Relaxed structures: CsPbSnI5

A uniaxial stress strained CsPbSnI5 along [010]. Positive strain is tensile. Indices refer to the conventional cell of the ordered crystal (Fmmm). On the tetragonal axes of the simpler crystal in which Sn and Pb aren't told apart, [010] is of the type <110>. The atoms and the rest of the lattice relaxed, so that the only stress is the imposed one.

CsPbSnI5 (Fmmm), -0.5% uniaxial strain along [010], relaxed in PBE (VASP):
{"group": "Fmmm", "cell": {"a": 12.886, "b": 12.942, "c": 17.046}, "sites": [["Cs", "8f", 0.25, 0.25, 0.25], ["I", "8e", 0.25, 0.25, 0], ["I", "16m", 0, 0.156, 0.125], ["I", "16n", 0.1539, 0, 0.3725], ["Pb", "8g", 0.1749, 0, 0], ["Sn", "8h", 0, 0.1769, 0.5]]}

CsPbSnI5 (Fmmm), +0.5% uniaxial strain along [010], relaxed in PBE (VASP):
{"group": "Fmmm", "cell": {"a": 12.937, "b": 13.015, "c": 16.978}, "sites": [["Cs", "8f", 0.25, 0.25, 0.25], ["I", "8e", 0.25, 0.25, 0], ["I", "16m", 0, 0.1534, 0.3722], ["I", "16n", 0.156, 0, 0.1252], ["Pb", "8h", 0, 0.1769, 0], ["Sn", "8g", 0.1775, 0, 0.5]]}

CsPbSnI5 (Fmmm), +1% uniaxial strain along [010], relaxed in PBE (VASP):
{"group": "Fmmm", "cell": {"a": 12.935, "b": 13.08, "c": 16.947}, "sites": [["Cs", "8f", 0.25, 0.25, 0.25], ["I", "8e", 0.25, 0.25, 0], ["I", "16m", 0, 0.1532, 0.372], ["I", "16n", 0.1561, 0, 0.1253], ["Pb", "8h", 0, 0.1779, 0], ["Sn", "8g", 0.1779, 0, 0.5]]}

CsPbSnI5 (Fmmm), +1% uniaxial strain along [010], other dimensions held, relaxed in PBE (VASP):
{"group": "Fmmm", "cell": {"a": 12.939, "b": 13.08, "c": 17.011}, "sites": [["Cs", "8f", 0.25, 0.25, 0.25], ["I", "8e", 0.25, 0.25, 0], ["I", "16m", 0, 0.1534, 0.3724], ["I", "16n", 0.1561, 0, 0.1249], ["Pb", "8h", 0, 0.178, 0], ["Sn", "8g", 0.1781, 0, 0.5]]}
